Relaxed structures from a DFT study of C on Si's site in MoSi2 (P6222)

They can include metastable forms and reference structures, such as a clean host or a free molecule. Learned potentials proposed many of the starting structures, and made any amorphous part.

A periodic cell (CMo24Si47, charge -2), relaxed in HSE06:
72
Lattice="0 -7.9397 -6.5772 0 -7.9397 6.5772 -9.1679 0 -6.5772" pbc="T T T"
C -8.975 -7.402 -12.256
Si -8.047 -8.596 -10.95
Mo -7.999 -9.903 -8.804
Si -5.707 -8.589 -8.771
Si -8.032 -7.279 -8.802
Mo -5.727 -5.944 -8.766
Si -7.997 -4.621 -8.785
Si -6.969 -13.214 -6.643
Mo -9.155 -11.79 -6.585
Si -6.86 -10.593 -6.586
Si -9.161 -9.255 -6.571
Si -4.574 -9.229 -6.585
Mo -6.867 -7.934 -6.575
Mo -2.261 -7.94 -6.576
Si -9.156 -6.646 -6.589
Si -4.551 -6.627 -6.586
Si -6.879 -5.28 -6.583
Mo -4.573 -3.969 -6.569
Si -6.872 -2.684 -6.57
Si -5.718 -15.215 -4.375
Mo -7.955 -13.849 -4.437
Si -5.757 -12.554 -4.421
Si -3.438 -11.27 -4.384
Si -7.997 -11.23 -4.385
Mo -1.194 -10.007 -4.394
Mo -5.729 -9.905 -4.385
Si -3.449 -8.61 -4.388
Si -5.702 -7.277 -4.386
Si -1.185 -7.345 -4.362
Mo -8.009 -5.958 -4.39
Mo -3.402 -5.965 -4.405
Si -5.745 -4.617 -4.394
Si -1.117 -4.615 -4.413
Si -8.029 -3.336 -4.388
Si -3.402 -3.321 -4.398
Mo -5.743 -1.977 -4.393
Si -8.029 -8.56 -4.338
Mo -1.177 -13.881 -2.272
Si -3.447 -15.217 -2.208
Si -3.405 -12.564 -2.174
Si -1.178 -11.269 -2.195
Si -5.75 -11.248 -2.197
Mo -3.456 -9.914 -2.187
Si -5.731 -8.563 -2.186
Si -1.115 -8.613 -2.197
Si -3.461 -7.291 -2.199
Mo -1.144 -5.983 -2.231
Mo -5.706 -5.929 -2.213
Si -8.046 -4.628 -2.188
Si -3.417 -4.623 -2.203
Si -5.761 -3.31 -2.202
Si -1.169 -3.324 -2.194
Mo -3.444 -1.98 -2.196
Mo -8.022 -9.913 -2.147
Si -8.114 -7.217 -2.093
Si -2.152 -13.247 -0.009
Si -2.278 -10.601 -0.006
Si -4.614 -9.226 -0.003
Mo -6.866 -7.901 -0.007
Mo -2.283 -7.942 0.003
Si -4.595 -6.631 -0.014
Si -2.303 -5.287 -0.008
Mo -4.585 -3.958 -0.013
Mo -0.003 -4.022 -0.015
Si -2.295 -2.697 -0.008
Si -0.047 -1.28 0.018
Mo -1.147 -9.909 2.226
Si -3.457 -8.591 2.186
Si -1.117 -7.3 2.182
Mo -3.468 -5.951 2.163
Si -1.18 -4.642 2.183
Si -1.107 -8.545 4.403

A periodic cell (CMo24Si47, charge -4), relaxed in HSE06:
72
Lattice="0 -7.9397 -6.5772 0 -7.9397 6.5772 -9.1679 0 -6.5772" pbc="T T T"
C -8.653 -7.563 -12.104
Si -7.91 -8.654 -10.85
Mo -8.005 -9.926 -8.792
Si -5.707 -8.59 -8.772
Si -8.042 -7.265 -8.796
Mo -5.726 -5.924 -8.767
Si -8.001 -4.606 -8.795
Si -6.963 -13.224 -6.662
Mo -9.165 -11.826 -6.596
Si -6.876 -10.614 -6.585
Si -4.621 -9.257 -6.599
Mo -2.489 -8.015 -6.607
Mo -6.905 -7.942 -6.598
Si -4.599 -6.626 -6.607
Si -6.9 -5.273 -6.592
Si -6.902 -2.663 -6.59
Si -1.143 -7.36 -4.618
Si -5.689 -15.198 -4.37
Mo -7.891 -13.854 -4.4
Si -5.749 -12.547 -4.424
Si -3.428 -11.279 -4.406
Si -8.016 -11.245 -4.384
Mo -1.21 -10.04 -4.429
Mo -5.77 -9.905 -4.38
Si -3.502 -8.611 -4.409
Si -5.733 -7.279 -4.412
Mo -8.023 -5.967 -4.395
Mo -3.461 -5.953 -4.436
Si -5.761 -4.617 -4.412
Si -1.137 -4.638 -4.438
Si -8.055 -3.331 -4.42
Si -3.398 -3.339 -4.421
Mo -5.762 -1.969 -4.412
Si -8.053 -8.568 -4.34
Mo -1.176 -13.891 -2.277
Si -1.12 -8.594 -2.3
Mo -1.157 -6.011 -2.301
Mo -3.476 -2.016 -2.257
Si -3.479 -15.215 -2.228
Si -3.412 -12.57 -2.181
Si -1.177 -11.272 -2.213
Si -5.771 -11.24 -2.201
Mo -3.453 -9.922 -2.22
Si -5.726 -8.554 -2.209
Si -3.455 -7.293 -2.243
Mo -5.702 -5.921 -2.234
Si -8.049 -4.638 -2.207
Si -3.432 -4.638 -2.237
Si -5.769 -3.324 -2.218
Si -1.182 -3.328 -2.208
Mo -8.068 -9.908 -2.136
Si -8.126 -7.226 -2.076
Mo -6.77 -7.867 -0.059
Si -2.164 -13.312 -0.019
Mo -4.59 -11.894 -0.009
Si -2.286 -10.624 -0.029
Si -0.019 -9.261 -0.024
Si -4.607 -9.217 -0.036
Mo -2.278 -7.95 -0.025
Si -4.569 -6.632 -0.042
Si -0.012 -6.638 -0.03
Si -2.299 -5.297 -0.043
Mo -0.026 -4.053 -0.037
Mo -4.595 -3.966 -0.026
Si -2.324 -2.69 -0.036
Si -0.139 -1.097 0.046
Mo -3.462 -5.958 2.149
Mo -1.159 -9.917 2.202
Si -3.459 -8.596 2.164
Si -1.125 -7.315 2.176
Si -1.188 -4.652 2.173
Si -1.138 -8.553 4.422

A periodic cell (CMo24Si47, charge -3, atomic moments summing to 0.8 μB), relaxed in HSE06:
72
Lattice="0 -7.9397 -6.5772 0 -7.9397 6.5772 -9.1679 0 -6.5772" pbc="T T T"
Si -8.042 -8.56 -10.962
Mo -8.031 -9.955 -8.767
Si -5.708 -8.6 -8.738
Si -8.063 -7.314 -8.739
Mo -5.727 -5.958 -8.73
Si -8.001 -4.622 -8.738
C -8.673 -13.552 -7.585
Si -7.098 -13.456 -6.593
Mo -6.893 -7.962 -6.556
Si -4.591 -6.651 -6.553
Si -6.888 -5.285 -6.551
Si -6.868 -2.682 -6.573
Mo -4.575 -11.897 -6.535
Si -6.891 -10.667 -6.55
Si -4.591 -9.247 -6.545
Mo -2.365 -7.963 -6.538
Mo -4.591 -3.976 -6.548
Si -1.044 -7.247 -4.533
Si -5.786 -12.581 -4.395
Si -3.436 -11.264 -4.366
Mo -5.751 -9.924 -4.359
Mo -1.147 -9.946 -4.386
Si -3.448 -8.587 -4.352
Si -5.728 -7.303 -4.356
Mo -8.023 -5.976 -4.373
Mo -3.461 -5.955 -4.364
Si -1.163 -4.659 -4.352
Si -5.736 -4.631 -4.354
Si -8.022 -3.278 -4.433
Si -3.424 -3.327 -4.35
Si -5.718 -15.232 -4.345
Mo -8.005 -13.892 -4.268
Si -8.032 -11.265 -4.347
Si -8.057 -8.571 -4.31
Mo -5.723 -2.019 -4.336
Si -7.897 -4.57 -2.342
Si -3.469 -15.218 -2.164
Mo -1.214 -13.821 -2.166
Si -3.44 -12.561 -2.155
Si -5.767 -11.273 -2.183
Si -1.193 -11.205 -2.19
Mo -8.05 -9.957 -2.169
Mo -3.443 -9.93 -2.18
Si -5.712 -8.607 -2.17
Si -1.131 -8.568 -2.22
Si -3.457 -7.294 -2.171
Mo -5.676 -5.978 -2.162
Mo -1.164 -5.975 -2.166
Si -3.421 -4.631 -2.158
Si -1.176 -3.324 -2.159
Mo -3.451 -1.996 -2.162
Si -5.734 -3.325 -2.14
Si -8.065 -7.181 -1.959
Si -2.309 -10.599 0.039
Si -4.595 -9.262 0.03
Si -0.026 -9.268 0.031
Mo -6.774 -8.037 0.035
Mo -2.293 -7.956 0.028
Si -4.58 -6.655 0.029
Si -0.002 -6.65 0.019
Si -2.3 -5.275 0.022
Mo -0.003 -4.001 0.028
Si -2.292 -2.677 0.018
Si -0.004 -1.151 0.028
Si -2.293 -13.276 0.073
Mo -0.113 -11.856 0.057
Si -3.461 -8.597 2.228
Si -1.144 -7.296 2.217
Mo -3.459 -5.967 2.189
Si -1.174 -4.615 2.221
Mo -1.173 -9.902 2.264
Si -1.112 -8.549 4.461

A periodic cell (CMo24Si47, charge -1, atomic moments summing to 0.7 μB), relaxed in HSE06:
72
Lattice="0 -7.9397 -6.5772 0 -7.9397 6.5772 -9.1679 0 -6.5772" pbc="T T T"
Si -8.077 -8.597 -10.961
Mo -8.032 -9.94 -8.762
Si -5.719 -8.59 -8.771
Si -8.066 -7.292 -8.77
Mo -5.753 -5.949 -8.781
Si -8.009 -4.6 -8.761
Si -6.803 -13.161 -6.643
Mo -9.107 -12.045 -6.576
Si -6.871 -10.611 -6.587
Si -4.585 -9.237 -6.583
Mo -2.373 -7.988 -6.579
Mo -6.888 -7.939 -6.589
Si -9.167 -6.63 -6.585
Si -4.575 -6.634 -6.595
Si -6.888 -5.274 -6.585
Mo -4.575 -3.983 -6.58
Si -6.883 -2.674 -6.591
C -8.42 -14.148 -6.39
Si -1.093 -7.273 -4.522
Si -5.706 -15.219 -4.372
Mo -8.045 -13.911 -4.358
Si -5.763 -12.555 -4.39
Si -8.006 -11.252 -4.383
Si -3.433 -11.257 -4.384
Mo -5.744 -9.926 -4.389
Mo -1.161 -9.949 -4.378
Si -8.031 -8.575 -4.358
Si -3.456 -8.592 -4.379
Si -5.72 -7.288 -4.402
Mo -8.018 -5.955 -4.41
Mo -3.451 -5.959 -4.391
Si -5.753 -4.619 -4.403
Si -1.193 -4.643 -4.369
Si -8.026 -3.312 -4.402
Si -3.419 -3.326 -4.407
Mo -5.753 -1.963 -4.427
Mo -1.17 -13.894 -2.268
Si -3.462 -15.23 -2.213
Si -3.41 -12.571 -2.182
Si -5.756 -11.252 -2.192
Si -1.174 -11.281 -2.189
Mo -8.029 -9.916 -2.183
Mo -3.455 -9.925 -2.183
Si -5.74 -8.577 -2.192
Si -1.139 -8.575 -2.239
Si -3.465 -7.286 -2.208
Mo -1.152 -5.959 -2.197
Mo -5.719 -5.941 -2.219
Si -8.016 -4.626 -2.242
Si -3.418 -4.615 -2.21
Si -5.753 -3.309 -2.217
Si -1.174 -3.305 -2.195
Mo -3.455 -1.993 -2.236
Si -8.116 -7.242 -2.132
Si -2.213 -13.328 -0.002
Si -2.276 -10.654 -0.009
Si -4.588 -9.223 -0.008
Si -0.007 -9.208 -0.016
Mo -2.296 -7.937 -0.007
Mo -6.931 -7.837 0.02
Si -4.576 -6.627 -0.014
Si -2.297 -5.269 -0.013
Mo -4.573 -3.958 -0.009
Mo -0.009 -3.964 -0.005
Si -2.288 -2.661 -0.012
Si -0.04 -1.193 0.013
Mo -1.133 -9.942 2.157
Si -3.458 -8.586 2.178
Si -1.13 -7.298 2.18
Mo -3.466 -5.944 2.172
Si -1.187 -4.623 2.186
Si -1.116 -8.552 4.42

A periodic cell (CMo24Si47, charge -2, atomic moments summing to 1.5 μB), relaxed in HSE06:
72
Lattice="0 -7.9397 -6.5772 0 -7.9397 6.5772 -9.1679 0 -6.5772" pbc="T T T"
Si -8.047 -8.556 -10.975
Mo -8.008 -9.901 -8.793
Si -5.719 -8.596 -8.759
Si -8.063 -7.295 -8.763
Mo -5.715 -5.946 -8.751
Si -7.989 -4.624 -8.756
Si -7.013 -13.251 -6.571
Mo -4.591 -11.914 -6.557
Si -6.878 -10.601 -6.565
Si -4.583 -9.23 -6.561
Mo -2.366 -7.971 -6.56
Mo -6.886 -7.931 -6.564
Si -9.166 -6.631 -6.573
Si -4.566 -6.636 -6.57
Si -6.881 -5.27 -6.575
Si -6.892 -2.666 -6.568
Si -1.076 -7.231 -4.485
Si -5.726 -15.215 -4.359
Si -5.766 -12.558 -4.391
Si -8.014 -11.253 -4.372
Si -3.423 -11.26 -4.376
Mo -5.735 -9.911 -4.371
Mo -1.127 -9.933 -4.404
Si -8.055 -8.601 -4.393
Si -3.44 -8.582 -4.372
Si -5.709 -7.285 -4.385
Mo -8.024 -5.96 -4.368
Mo -3.458 -5.941 -4.379
Si -5.744 -4.609 -4.382
Si -1.13 -4.639 -4.39
Si -8.011 -3.303 -4.387
Si -3.422 -3.32 -4.381
Mo -5.733 -1.969 -4.403
Mo -8.012 -13.861 -4.305
Si -3.468 -15.227 -2.168
Si -3.391 -12.576 -2.153
Si -5.746 -11.26 -2.186
Si -1.174 -11.241 -2.184
Mo -8.03 -9.924 -2.174
Mo -3.441 -9.917 -2.197
Si -5.709 -8.589 -2.182
Si -1.128 -8.561 -2.231
Si -7.968 -7.294 -2.238
Si -3.463 -7.279 -2.189
Mo -1.175 -5.965 -2.184
Mo -5.742 -5.95 -2.188
Si -8.008 -4.597 -2.169
Si -3.427 -4.62 -2.182
Si -5.763 -3.31 -2.181
Si -1.186 -3.34 -2.18
Mo -3.473 -2 -2.196
Mo -1.123 -13.915 -2.105
C -9.008 -7.189 -0.629
Si -2.204 -13.248 0.048
Mo -4.579 -11.898 0.008
Mo -0.006 -11.803 0.002
Si -2.293 -10.602 0.009
Si -0.019 -9.262 -0.012
Si -4.588 -9.232 0.005
Mo -6.896 -7.9 0.015
Mo -2.294 -7.941 0.012
Si -4.591 -6.624 0.015
Si -2.3 -5.272 0.013
Mo -0.001 -3.998 0.006
Si -2.288 -2.665 0.005
Si -0.009 -1.138 -0.017
Mo -1.165 -9.913 2.218
Si -3.459 -8.588 2.205
Si -1.131 -7.29 2.217
Mo -3.42 -5.959 2.212
Si -1.14 -4.638 2.228
Si -1.171 -8.623 4.386

A periodic cell (CMo24Si47), relaxed in DD-RSH-CAM:
72
Lattice="0 -7.9397 -6.5772 0 -7.9397 6.5772 -9.1679 0 -6.5772" pbc="T T T"
Si -8.065 -8.604 -10.951
Mo -8.037 -9.946 -8.761
Si -5.72 -8.593 -8.771
Si -8.062 -7.289 -8.766
Mo -5.765 -5.952 -8.791
Si -8.015 -4.6 -8.76
Si -6.786 -13.156 -6.629
Mo -9.099 -12.066 -6.565
Si -6.866 -10.606 -6.587
Si -4.584 -9.239 -6.586
Mo -2.369 -7.983 -6.576
Mo -6.889 -7.941 -6.588
Si -9.166 -6.628 -6.585
Si -4.578 -6.632 -6.596
Si -6.887 -5.275 -6.586
Mo -4.575 -3.986 -6.578
Si -6.885 -2.68 -6.588
C -8.457 -14.166 -6.386
Si -1.111 -7.274 -4.507
Si -5.708 -15.221 -4.383
Mo -8.048 -13.91 -4.391
Si -5.75 -12.555 -4.381
Si -3.43 -11.256 -4.383
Si -8.007 -11.246 -4.374
Mo -5.744 -9.93 -4.392
Mo -1.156 -9.936 -4.378
Si -8.027 -8.579 -4.365
Si -3.461 -8.595 -4.378
Si -5.722 -7.288 -4.404
Mo -8.018 -5.954 -4.415
Mo -3.451 -5.964 -4.391
Si -5.751 -4.625 -4.402
Si -1.193 -4.634 -4.367
Si -8.026 -3.312 -4.401
Si -3.423 -3.325 -4.407
Mo -5.757 -1.966 -4.429
Mo -1.165 -13.895 -2.262
Si -3.463 -15.23 -2.211
Si -3.411 -12.57 -2.183
Si -5.753 -11.252 -2.19
Si -1.169 -11.276 -2.185
Mo -8.019 -9.908 -2.177
Mo -3.453 -9.924 -2.186
Si -5.738 -8.577 -2.191
Si -1.141 -8.575 -2.23
Si -3.464 -7.287 -2.21
Si -8.113 -7.242 -2.156
Mo -1.141 -5.955 -2.202
Mo -5.727 -5.946 -2.218
Si -8.019 -4.634 -2.246
Si -3.417 -4.616 -2.209
Si -5.753 -3.312 -2.214
Si -1.172 -3.302 -2.191
Mo -3.454 -1.994 -2.239
Si -2.222 -13.324 -0.007
Si -2.28 -10.652 -0.008
Si -4.587 -9.226 -0.009
Si -0.009 -9.21 -0.016
Mo -2.299 -7.936 -0.003
Mo -6.94 -7.813 0.018
Si -4.567 -6.623 -0.017
Si -2.294 -5.267 -0.016
Mo -4.568 -3.957 -0.008
Mo -0.008 -3.96 -0.002
Si -2.285 -2.656 -0.008
Si -0.04 -1.192 0.003
Mo -1.129 -9.945 2.158
Si -3.458 -8.589 2.178
Si -1.132 -7.294 2.179
Mo -3.46 -5.944 2.175
Si -1.184 -4.622 2.187
Si -1.129 -8.553 4.413

A periodic cell (CMo24Si47, charge -2), relaxed in DD-RSH-CAM:
72
Lattice="0 -7.9397 -6.5772 0 -7.9397 6.5772 -9.1679 0 -6.5772" pbc="T T T"
C -8.973 -7.398 -12.259
Si -8.045 -8.597 -10.949
Mo -7.998 -9.904 -8.802
Si -5.707 -8.589 -8.771
Si -8.032 -7.277 -8.802
Mo -5.727 -5.943 -8.766
Si -7.998 -4.621 -8.785
Si -6.968 -13.216 -6.643
Mo -9.154 -11.795 -6.584
Si -6.859 -10.592 -6.586
Si -9.16 -9.256 -6.571
Si -4.574 -9.23 -6.585
Mo -6.868 -7.934 -6.574
Mo -2.265 -7.941 -6.575
Si -9.156 -6.644 -6.589
Si -4.551 -6.625 -6.587
Si -6.879 -5.28 -6.584
Mo -4.572 -3.969 -6.568
Si -6.871 -2.684 -6.571
Si -5.72 -15.214 -4.375
Mo -7.959 -13.848 -4.442
Si -5.756 -12.555 -4.421
Si -3.439 -11.269 -4.383
Si -7.999 -11.228 -4.384
Mo -1.192 -10.005 -4.396
Mo -5.73 -9.905 -4.388
Si -3.449 -8.61 -4.387
Si -5.703 -7.276 -4.385
Si -1.186 -7.343 -4.362
Mo -8.01 -5.958 -4.39
Mo -3.403 -5.963 -4.407
Si -5.744 -4.617 -4.394
Si -1.116 -4.616 -4.412
Si -8.03 -3.335 -4.388
Si -3.403 -3.321 -4.398
Mo -5.743 -1.976 -4.395
Si -8.028 -8.56 -4.337
Mo -1.174 -13.882 -2.269
Si -3.446 -15.216 -2.208
Si -3.406 -12.566 -2.174
Si -1.177 -11.268 -2.195
Si -5.749 -11.248 -2.198
Mo -3.456 -9.913 -2.186
Si -5.733 -8.565 -2.187
Si -1.116 -8.614 -2.197
Si -3.46 -7.29 -2.198
Mo -1.146 -5.983 -2.23
Mo -5.707 -5.93 -2.213
Si -8.046 -4.629 -2.188
Si -3.418 -4.624 -2.203
Si -5.76 -3.309 -2.202
Si -1.168 -3.323 -2.194
Mo -3.444 -1.98 -2.197
Mo -8.022 -9.912 -2.147
Si -8.113 -7.216 -2.092
Si -2.152 -13.25 -0.009
Si -2.277 -10.601 -0.007
Si -4.613 -9.228 -0.005
Mo -6.868 -7.902 -0.005
Mo -2.282 -7.943 0.005
Si -4.595 -6.63 -0.015
Si -2.303 -5.288 -0.008
Mo -4.584 -3.959 -0.012
Mo -0.003 -4.02 -0.013
Si -2.295 -2.696 -0.009
Si -0.047 -1.281 0.015
Mo -1.146 -9.91 2.224
Si -3.456 -8.592 2.186
Si -1.119 -7.3 2.183
Mo -3.468 -5.952 2.163
Si -1.179 -4.642 2.183
Si -1.109 -8.546 4.402

A periodic cell (CMo24Si47, charge -4), relaxed in DD-RSH-CAM:
72
Lattice="0 -7.9397 -6.5772 0 -7.9397 6.5772 -9.1679 0 -6.5772" pbc="T T T"
C -8.658 -7.56 -12.107
Si -7.912 -8.654 -10.851
Mo -8.005 -9.927 -8.791
Si -5.708 -8.591 -8.773
Si -8.042 -7.264 -8.795
Mo -5.728 -5.924 -8.769
Si -8.004 -4.607 -8.794
Si -6.963 -13.225 -6.662
Mo -9.164 -11.829 -6.594
Si -6.875 -10.614 -6.585
Si -4.62 -9.258 -6.599
Mo -2.484 -8.01 -6.606
Mo -6.905 -7.942 -6.596
Si -4.599 -6.624 -6.608
Si -6.901 -5.274 -6.592
Si -6.901 -2.662 -6.591
Si -1.147 -7.355 -4.613
Si -5.69 -15.199 -4.372
Mo -7.895 -13.854 -4.402
Si -5.749 -12.548 -4.425
Si -3.429 -11.278 -4.405
Si -8.017 -11.244 -4.383
Mo -1.208 -10.038 -4.43
Mo -5.769 -9.905 -4.381
Si -3.5 -8.611 -4.409
Si -5.734 -7.279 -4.411
Mo -8.024 -5.966 -4.394
Mo -3.462 -5.953 -4.439
Si -5.76 -4.617 -4.412
Si -1.135 -4.638 -4.437
Si -8.056 -3.33 -4.419
Si -3.399 -3.339 -4.421
Mo -5.76 -1.969 -4.414
Si -8.051 -8.568 -4.34
Mo -1.174 -13.891 -2.275
Si -1.121 -8.595 -2.297
Mo -1.159 -6.012 -2.301
Mo -3.474 -2.015 -2.257
Si -3.478 -15.214 -2.229
Si -3.413 -12.571 -2.181
Si -1.175 -11.271 -2.213
Si -5.77 -11.24 -2.201
Mo -3.453 -9.922 -2.22
Si -5.729 -8.556 -2.21
Si -3.455 -7.292 -2.242
Mo -5.702 -5.923 -2.234
Si -8.05 -4.638 -2.206
Si -3.433 -4.639 -2.237
Si -5.768 -3.324 -2.218
Si -1.181 -3.328 -2.208
Mo -8.069 -9.908 -2.138
Si -8.126 -7.225 -2.075
Mo -6.773 -7.87 -0.056
Si -2.163 -13.312 -0.02
Mo -4.589 -11.895 -0.008
Si -2.285 -10.624 -0.03
Si -0.019 -9.262 -0.024
Si -4.606 -9.22 -0.037
Mo -2.277 -7.951 -0.023
Si -4.569 -6.631 -0.042
Si -0.012 -6.636 -0.03
Si -2.299 -5.299 -0.043
Mo -4.594 -3.967 -0.025
Mo -0.026 -4.05 -0.035
Si -2.324 -2.688 -0.036
Si -0.137 -1.1 0.042
Mo -3.462 -5.958 2.149
Mo -1.158 -9.917 2.2
Si -3.457 -8.596 2.164
Si -1.126 -7.314 2.175
Si -1.186 -4.652 2.173
Si -1.139 -8.554 4.419

A periodic cell (CMo24Si47, charge -3, atomic moments summing to 0.8 μB), relaxed in DD-RSH-CAM:
72
Lattice="0 -7.9397 -6.5772 0 -7.9397 6.5772 -9.1679 0 -6.5772" pbc="T T T"
Si -8.04 -8.561 -10.961
Mo -8.029 -9.953 -8.768
Si -5.709 -8.601 -8.738
Si -8.061 -7.313 -8.738
Mo -5.728 -5.959 -8.732
Si -8.003 -4.623 -8.738
C -8.673 -13.555 -7.582
Si -7.096 -13.454 -6.59
Si -6.891 -10.664 -6.551
Mo -6.892 -7.962 -6.555
Si -4.59 -6.65 -6.553
Si -6.888 -5.286 -6.552
Si -6.867 -2.682 -6.573
Mo -4.575 -11.896 -6.535
Si -4.591 -9.248 -6.545
Mo -2.362 -7.963 -6.537
Mo -4.59 -3.977 -6.546
Si -1.044 -7.245 -4.533
Si -5.786 -12.581 -4.395
Si -3.437 -11.263 -4.365
Mo -5.752 -9.923 -4.36
Mo -1.148 -9.947 -4.387
Si -3.446 -8.588 -4.351
Si -5.73 -7.302 -4.355
Mo -8.023 -5.976 -4.375
Mo -3.461 -5.955 -4.364
Si -1.162 -4.659 -4.353
Si -5.735 -4.631 -4.353
Si -8.023 -3.276 -4.432
Si -3.425 -3.327 -4.351
Si -5.72 -15.231 -4.345
Mo -8.006 -13.892 -4.269
Si -8.034 -11.264 -4.348
Si -8.056 -8.571 -4.311
Mo -5.723 -2.019 -4.338
Si -7.899 -4.568 -2.341
Si -3.467 -15.216 -2.165
Mo -1.213 -13.824 -2.166
Si -3.44 -12.563 -2.155
Si -5.766 -11.273 -2.182
Si -1.191 -11.206 -2.188
Mo -8.049 -9.958 -2.17
Mo -3.443 -9.931 -2.179
Si -5.715 -8.608 -2.17
Si -1.131 -8.569 -2.22
Si -3.456 -7.294 -2.171
Mo -5.678 -5.978 -2.161
Mo -1.164 -5.975 -2.168
Si -3.421 -4.631 -2.158
Si -1.175 -3.323 -2.159
Mo -3.45 -1.996 -2.163
Si -5.733 -3.324 -2.14
Si -8.067 -7.183 -1.962
Si -2.308 -10.598 0.039
Si -4.595 -9.264 0.029
Si -0.027 -9.268 0.03
Mo -6.778 -8.035 0.036
Mo -2.294 -7.955 0.028
Si -4.58 -6.653 0.028
Si -0.002 -6.649 0.019
Si -2.3 -5.276 0.021
Mo -0.003 -4.001 0.029
Si -2.291 -2.676 0.017
Si -0.005 -1.152 0.027
Si -2.292 -13.278 0.071
Mo -0.112 -11.857 0.062
Si -3.46 -8.597 2.228
Si -1.146 -7.294 2.218
Mo -3.462 -5.966 2.187
Si -1.173 -4.616 2.222
Mo -1.175 -9.901 2.264
Si -1.113 -8.55 4.46

A periodic cell (CMo24Si47, charge -1, atomic moments summing to 0.7 μB), relaxed in DD-RSH-CAM:
72
Lattice="0 -7.9397 -6.5772 0 -7.9397 6.5772 -9.1679 0 -6.5772" pbc="T T T"
Si -8.076 -8.598 -10.96
Mo -8.032 -9.94 -8.763
Si -5.72 -8.591 -8.771
Si -8.065 -7.292 -8.771
Mo -5.752 -5.948 -8.781
Si -8.009 -4.602 -8.761
Si -6.805 -13.162 -6.642
Mo -9.107 -12.045 -6.575
Si -6.87 -10.609 -6.586
Si -4.585 -9.237 -6.582
Mo -2.369 -7.985 -6.58
Mo -6.888 -7.938 -6.588
Si -9.167 -6.629 -6.586
Si -4.575 -6.632 -6.595
Si -6.888 -5.274 -6.586
Mo -4.574 -3.982 -6.578
Si -6.883 -2.672 -6.591
C -8.427 -14.152 -6.391
Si -1.094 -7.272 -4.521
Si -5.708 -15.219 -4.372
Mo -8.046 -13.91 -4.361
Si -5.762 -12.555 -4.389
Si -8.007 -11.251 -4.384
Si -3.434 -11.256 -4.383
Mo -1.162 -9.95 -4.38
Mo -5.742 -9.925 -4.39
Si -8.03 -8.575 -4.358
Si -3.454 -8.593 -4.379
Si -5.721 -7.287 -4.402
Mo -8.019 -5.955 -4.411
Mo -3.45 -5.959 -4.394
Si -5.752 -4.619 -4.403
Si -1.191 -4.642 -4.369
Si -8.026 -3.311 -4.402
Si -3.42 -3.325 -4.407
Mo -5.753 -1.963 -4.427
Mo -1.169 -13.895 -2.265
Si -3.462 -15.229 -2.213
Si -3.411 -12.571 -2.181
Si -5.755 -11.251 -2.192
Si -1.173 -11.279 -2.188
Mo -8.03 -9.917 -2.184
Mo -3.455 -9.925 -2.183
Si -5.742 -8.578 -2.192
Si -1.14 -8.577 -2.239
Si -3.464 -7.285 -2.208
Mo -1.152 -5.96 -2.199
Mo -5.718 -5.941 -2.22
Si -8.016 -4.627 -2.243
Si -3.418 -4.616 -2.21
Si -5.752 -3.309 -2.217
Si -1.173 -3.305 -2.195
Mo -3.455 -1.993 -2.235
Si -8.115 -7.242 -2.133
Si -2.213 -13.327 -0.002
Si -2.276 -10.652 -0.01
Si -4.59 -9.224 -0.008
Si -0.008 -9.211 -0.017
Mo -2.295 -7.937 -0.005
Mo -6.933 -7.836 0.021
Si -4.576 -6.627 -0.014
Si -2.297 -5.271 -0.013
Mo -4.573 -3.959 -0.007
Mo -0.009 -3.964 -0.004
Si -2.288 -2.661 -0.013
Si -0.04 -1.195 0.012
Mo -1.134 -9.941 2.158
Si -3.457 -8.587 2.178
Si -1.131 -7.297 2.181
Mo -3.466 -5.944 2.173
Si -1.186 -4.624 2.187
Si -1.117 -8.554 4.419

A periodic cell (CMo24Si47, charge -2, atomic moments summing to 1.5 μB), relaxed in DD-RSH-CAM:
72
Lattice="0 -7.9397 -6.5772 0 -7.9397 6.5772 -9.1679 0 -6.5772" pbc="T T T"
Si -8.044 -8.554 -10.974
Mo -8.01 -9.9 -8.795
Si -5.716 -8.594 -8.761
Si -8.056 -7.289 -8.762
Mo -5.713 -5.947 -8.75
Si -7.992 -4.625 -8.76
C -9.099 -15.116 -7.139
Si -6.993 -13.24 -6.567
Mo -4.593 -11.915 -6.559
Si -6.875 -10.601 -6.57
Si -4.58 -9.227 -6.567
Mo -2.324 -7.957 -6.578
Mo -6.88 -7.93 -6.564
Si -9.164 -6.637 -6.572
Si -4.561 -6.636 -6.567
Si -6.881 -5.269 -6.575
Si -6.885 -2.66 -6.576
Si -1.078 -7.231 -4.472
Si -5.734 -15.214 -4.366
Si -5.761 -12.559 -4.387
Si -8.011 -11.253 -4.379
Si -3.422 -11.256 -4.379
Mo -5.728 -9.911 -4.375
Mo -1.131 -9.931 -4.403
Si -8.053 -8.597 -4.388
Si -3.428 -8.579 -4.378
Si -5.708 -7.284 -4.38
Mo -8.028 -5.962 -4.371
Mo -3.453 -5.938 -4.375
Si -5.745 -4.609 -4.379
Si -1.124 -4.64 -4.398
Si -8.005 -3.306 -4.386
Si -3.42 -3.319 -4.378
Mo -5.734 -1.971 -4.398
Mo -8.011 -13.864 -4.312
Si -3.466 -15.226 -2.176
Si -3.393 -12.57 -2.161
Si -5.746 -11.258 -2.188
Si -1.169 -11.241 -2.183
Mo -8.033 -9.93 -2.188
Mo -3.439 -9.918 -2.195
Si -5.714 -8.591 -2.182
Si -1.126 -8.566 -2.227
Si -8.005 -7.294 -2.214
Si -3.465 -7.28 -2.189
Mo -5.741 -5.951 -2.188
Mo -1.169 -5.962 -2.184
Si -8.012 -4.604 -2.164
Si -3.427 -4.622 -2.18
Si -5.763 -3.313 -2.184
Si -1.182 -3.339 -2.188
Mo -3.469 -2 -2.195
Mo -1.12 -13.919 -2.104
Si -2.219 -13.232 0.042
Mo -4.576 -11.9 0.011
Mo -0.005 -11.809 0.004
Si -2.291 -10.599 0.008
Si -0.017 -9.257 -0.011
Si -4.597 -9.227 0.003
Mo -6.906 -7.906 0.003
Mo -2.291 -7.941 0.01
Si -4.593 -6.627 0.012
Si -2.299 -5.273 0.012
Mo -0.001 -3.989 0.01
Si -2.285 -2.667 -0.002
Si -0.004 -1.189 -0.01
Mo -1.166 -9.91 2.211
Si -3.46 -8.589 2.202
Si -1.133 -7.287 2.218
Mo -3.423 -5.955 2.21
Si -1.141 -4.636 2.225
Si -1.158 -8.63 4.385
